Relaxed structures: Au4AgGa

In Au4AgGa, every Au atom was replaced by Ni, Cu or Pd. Each began in the structure of Au4AgGa, and the atoms and the lattice relaxed within its symmetry.

Au4AgGa (Cmmm), unstable to distortion according to a learned potential, relaxed in GAM (VASP):
{"group": "Cmmm", "cell": {"a": 4.8, "b": 9.641, "c": 4.773}, "sites": [["Ag", "2a", 0, 0, 0], ["Au", "4i", 0, 0.3394, 0], ["Au", "4j", 0, 0.1616, 0.5], ["Ga", "2c", 0, 0.5, 0.5]]}

Au4AgGa (Cmmm), unstable to distortion according to a learned potential, relaxed in r2SCAN+rVV10 (our DFT code):
{"group": "Cmmm", "cell": {"a": 4.754, "b": 9.076, "c": 4.715}, "sites": [["Ag", "2a", 0, 0, 0], ["Au", "4i", 0, 0.3397, 0], ["Au", "4j", 0, 0.1619, 0.5], ["Ga", "2c", 0, 0.5, 0.5]]}

Ni4AgGa (Cmmm), relaxed in PBEsol (our DFT code):
{"group": "Cmmm", "cell": {"a": 3.716, "b": 10.377, "c": 3.693}, "sites": [["Ag", "2a", 0, 0, 0], ["Ga", "2c", 0, 0.5, 0.5], ["Ni", "4i", 0, 0.3252, 0], ["Ni", "4j", 0, 0.1749, 0.5]]}

Ni4AgGa (Cmmm), relaxed in GAM (VASP):
{"group": "Cmmm", "cell": {"a": 3.874, "b": 10.194, "c": 3.854}, "sites": [["Ag", "2a", 0, 0, 0], ["Ga", "2c", 0, 0.5, 0.5], ["Ni", "4i", 0, 0.3262, 0], ["Ni", "4j", 0, 0.1744, 0.5]]}

Ni4AgGa (Cmmm), relaxed in r2SCAN+rVV10 (our DFT code):
{"group": "Cmmm", "cell": {"a": 3.723, "b": 10.335, "c": 3.7}, "sites": [["Ag", "2a", 0, 0, 0], ["Ga", "2c", 0, 0.5, 0.5], ["Ni", "4i", 0, 0.3251, 0], ["Ni", "4j", 0, 0.1752, 0.5]]}

Ni4AgGa (Cmmm), relaxed in HSE06 (our DFT code):
{"group": "Cmmm", "cell": {"a": 3.812, "b": 10.056, "c": 3.78}, "sites": [["Ag", "2a", 0, 0, 0], ["Ga", "2c", 0, 0.5, 0.5], ["Ni", "4i", 0, 0.3262, 0], ["Ni", "4j", 0, 0.1745, 0.5]]}

Cu4AgGa (Cmmm), unstable to distortion according to a learned potential, relaxed in PBEsol (our DFT code):
{"group": "Cmmm", "cell": {"a": 4.233, "b": 8.644, "c": 4.195}, "sites": [["Ag", "2a", 0, 0, 0], ["Cu", "4i", 0, 0.327, 0], ["Cu", "4j", 0, 0.1763, 0.5], ["Ga", "2c", 0, 0.5, 0.5]]}

Cu4AgGa (Cmmm), unstable to distortion according to a learned potential, relaxed in GAM (VASP):
{"group": "Cmmm", "cell": {"a": 4.362, "b": 8.937, "c": 4.331}, "sites": [["Ag", "2a", 0, 0, 0], ["Cu", "4i", 0, 0.3286, 0], ["Cu", "4j", 0, 0.1751, 0.5], ["Ga", "2c", 0, 0.5, 0.5]]}

Cu4AgGa (Cmmm), unstable to distortion according to a learned potential, relaxed in r2SCAN+rVV10 (our DFT code):
{"group": "Cmmm", "cell": {"a": 4.243, "b": 8.627, "c": 4.199}, "sites": [["Ag", "2a", 0, 0, 0], ["Cu", "4i", 0, 0.3276, 0], ["Cu", "4j", 0, 0.1771, 0.5], ["Ga", "2c", 0, 0.5, 0.5]]}

Cu4AgGa (Cmmm), unstable to distortion according to a learned potential, relaxed in HSE06 (our DFT code):
{"group": "Cmmm", "cell": {"a": 4.35, "b": 8.561, "c": 4.336}, "sites": [["Ag", "2a", 0, 0, 0], ["Cu", "4i", 0, 0.3281, 0], ["Cu", "4j", 0, 0.1761, 0.5], ["Ga", "2c", 0, 0.5, 0.5]]}

Pd4AgGa (Cmmm), relaxed in PBEsol (our DFT code):
{"group": "Cmmm", "cell": {"a": 4.088, "b": 10.695, "c": 4.046}, "sites": [["Ag", "2a", 0, 0, 0], ["Ga", "2c", 0, 0.5, 0.5], ["Pd", "4i", 0, 0.3383, 0], ["Pd", "4j", 0, 0.1631, 0.5]]}

Pd4AgGa (Cmmm), relaxed in GAM (VASP):
{"group": "Cmmm", "cell": {"a": 4.331, "b": 10.364, "c": 4.314}, "sites": [["Ag", "2a", 0, 0, 0], ["Ga", "2c", 0, 0.5, 0.5], ["Pd", "4i", 0, 0.3397, 0], ["Pd", "4j", 0, 0.1611, 0.5]]}

Pd4AgGa (Cmmm), relaxed in r2SCAN+rVV10 (our DFT code):
{"group": "Cmmm", "cell": {"a": 4.126, "b": 10.581, "c": 4.092}, "sites": [["Ag", "2a", 0, 0, 0], ["Ga", "2c", 0, 0.5, 0.5], ["Pd", "4i", 0, 0.3391, 0], ["Pd", "4j", 0, 0.1621, 0.5]]}

Pd4AgGa (Cmmm), relaxed in HSE06 (our DFT code):
{"group": "Cmmm", "cell": {"a": 4.244, "b": 10.211, "c": 4.211}, "sites": [["Ag", "2a", 0, 0, 0], ["Ga", "2c", 0, 0.5, 0.5], ["Pd", "4i", 0, 0.3406, 0], ["Pd", "4j", 0, 0.1603, 0.5]]}

Cu4AgGa (Cmmm), held on the lattice of Au4AgGa, relaxed in r2SCAN (our DFT code) (doubtful):
{"group": "Cmmm", "cell": {"a": 4.804, "b": 9.066, "c": 4.756}, "sites": [["Ag", "2a", 0, 0, 0], ["Cu", "4i", 0, 0.3305, 0], ["Cu", "4j", 0, 0.2098, 0.5], ["Ga", "2c", 0, 0.5, 0.5]]}

Cu4AgGa (Cmmm), held on the lattice of Au4AgGa, relaxed in PBEsol (our DFT code):
{"group": "Cmmm", "cell": {"a": 4.726, "b": 9.062, "c": 4.696}, "sites": [["Ag", "2a", 0, 0, 0], ["Cu", "4i", 0, 0.3225, 0], ["Cu", "4j", 0, 0.1927, 0.5], ["Ga", "2c", 0, 0.5, 0.5]]}

Cu4AgGa (Cmmm), held on the lattice of Au4AgGa, relaxed in GAM (VASP):
{"group": "Cmmm", "cell": {"a": 4.799, "b": 9.644, "c": 4.773}, "sites": [["Ag", "2a", 0, 0, 0], ["Cu", "4i", 0, 0.3269, 0], ["Cu", "4j", 0, 0.1774, 0.5], ["Ga", "2c", 0, 0.5, 0.5]]}

Cu4AgGa (Cmmm), held on the lattice of Au4AgGa, relaxed in r2SCAN+rVV10 (our DFT code):
{"group": "Cmmm", "cell": {"a": 4.754, "b": 9.075, "c": 4.715}, "sites": [["Ag", "2a", 0, 0, 0], ["Cu", "4i", 0, 0.3282, 0], ["Cu", "4j", 0, 0.201, 0.5], ["Ga", "2c", 0, 0.5, 0.5]]}

Cu4AgGa (Cmmm), held on the lattice of Au4AgGa, relaxed in HSE06 (our DFT code):
{"group": "Cmmm", "cell": {"a": 4.732, "b": 9.294, "c": 4.722}, "sites": [["Ag", "2a", 0, 0, 0], ["Cu", "4i", 0, 0.3248, 0], ["Cu", "4j", 0, 0.1835, 0.5], ["Ga", "2c", 0, 0.5, 0.5]]}
